Relaxed structures: CsMn2P2

In CsMn2P2, every Mn atom was replaced by Cr or Re. Each began in the structure of CsMn2P2, and the atoms and the lattice relaxed within its symmetry.

CsMn2P2 (I4/mmm), spin-polarized, relaxed in LDA (VASP) (doubtful: the run may have ended in a false, metastable or unconverged electronic or spin state):
{"group": "I4/mmm", "cell": {"a": 3.719, "c": 14.291}, "sites": [["Cs", "2a", 0, 0, 0], ["Mn", "4d", 0, 0.5, 0.25], ["P", "4e", 0, 0, 0.335]]}

CsMn2P2 (I4/mmm), spin-polarized, relaxed in r2SCAN (our DFT code) (doubtful: the run may have ended in a false, metastable or unconverged electronic or spin state):
{"group": "I4/mmm", "cell": {"a": 3.797, "c": 14.874}, "sites": [["Cs", "2a", 0, 0, 0], ["Mn", "4d", 0, 0.5, 0.25], ["P", "4e", 0, 0, 0.3357]]}

CsCr2P2 (I4/mmm), spin-polarized, relaxed in r2SCAN (our DFT code):
{"group": "I4/mmm", "cell": {"a": 4.071, "c": 14.391}, "sites": [["Cr", "4d", 0, 0.5, 0.25], ["Cs", "2a", 0, 0, 0], ["P", "4e", 0, 0, 0.331]]}

CsRe2P2 (I4/mmm), unstable to distortion according to a learned potential, relaxed in LDA (VASP):
{"group": "I4/mmm", "cell": {"a": 3.782, "c": 14.997}, "sites": [["Cs", "2a", 0, 0, 0], ["P", "4e", 0, 0, 0.3509], ["Re", "4d", 0, 0.5, 0.25]]}

CsRe2P2 (I4/mmm), unstable to distortion according to a learned potential, relaxed in r2SCAN (our DFT code):
{"group": "I4/mmm", "cell": {"a": 3.811, "c": 15.565}, "sites": [["Cs", "2a", 0, 0, 0], ["P", "4e", 0, 0, 0.3472], ["Re", "4d", 0, 0.5, 0.25]]}

CsRe2P2 (I4/mmm), held on the lattice of CsMn2P2, relaxed in PBEsol (our DFT code):
{"group": "I4/mmm", "cell": {"a": 3.749, "c": 14.483}, "sites": [["Cs", "2a", 0, 0, 0], ["P", "4e", 0, 0, 0.3548], ["Re", "4d", 0, 0.5, 0.25]]}

CsRe2P2 (I4/mmm), held on the lattice of CsMn2P2, relaxed in r2SCAN (our DFT code):
{"group": "I4/mmm", "cell": {"a": 3.797, "c": 14.876}, "sites": [["Cs", "2a", 0, 0, 0], ["P", "4e", 0, 0, 0.351], ["Re", "4d", 0, 0.5, 0.25]]}
